MgPbGeO4 (Pmc21)

This crystal was built from CdSnGeO4 (Pmc21; itself made from Cd2SnO4 by substitution) by replacing Sn by Pb, then replacing Cd by Mg.

Method
r2SCAN: meta-GGA DFT (our DFT code), gave the structure
PBEsol: plane-wave DFT (our DFT code), relaxed for itself
HSE06: hybrid DFT (our DFT code), relaxed for itself
LDA: plane-wave DFT (Quantum ESPRESSO), at the r2SCAN geometry

Computing times, on virtual CPUs of a shared AMD EPYC server
Method | k-points | One run
r2SCAN (our DFT code) | 9×3×5 | 91 s on 1 CPU
PBEsol (our DFT code) | 9×3×5 | 48 s on 1 CPU
LDA (Quantum ESPRESSO) | 9×3×5 | not given
r2SCAN+rVV10 (our DFT code) | 9×3×5 | 52 s on 1 CPU
HSE06 (our DFT code) | 9×3×5 | 94 s on 4 CPUs
One run is the wall time to compute the 14-atom cell from scratch, at fixed geometry with those k-points, plus any analysis of its bands, orbitals and charges, which differs between methods.

The density of states is a broadened average over interpolated bands, and can be 20% or more from the value at the Fermi level itself.

Structure
The crystal is orthorhombic, Pmc21 (No. 26), with a = 3.216 Å, b = 9.997 Å, c = 5.599 Å. Its sites are O 2a (0, 0.030, 0.606), 2a (0, 0.437, 0.308), 2b (1/2, 0.186, 0.280), 2b (1/2, 0.654, 0.227); Ge 2b (1/2, 0.073, 0.011); Mg 2b (1/2, 0.461, 0.049); Pb 2a (0, 0.747, 0.019).

Stability
At 0 K, r2SCAN finds no imaginary vibration at the zone centre.

Properties
Formation energy (eV/atom): r2SCAN gives −1.424, PBEsol gives −1.368, HSE06 gives −1.243
Volume per atom (Å³): r2SCAN gives 12.86, PBEsol gives 12.89, HSE06 gives 12.80
Bulk modulus (GPa): PBEsol gives 70
Density of states within 0.4 eV of E_F (states/eV per atom): r2SCAN gives 0.11, PBEsol gives 0.15, LDA gives 0.16
Shear modulus (GPa): PBEsol gives 39
Debye temperature from elasticity (K): PBEsol gives 341
Highest phonon at Γ (cm⁻¹): r2SCAN gives 547, PBEsol gives 530, HSE06 gives 592

It has no band gap in r2SCAN. mBEEF in the program VASP has no result, as its relaxation didn't settle in 14 steps. The machine-learned potential MACE-MPA-0 has no result, as it relaxes the crystal to another structure.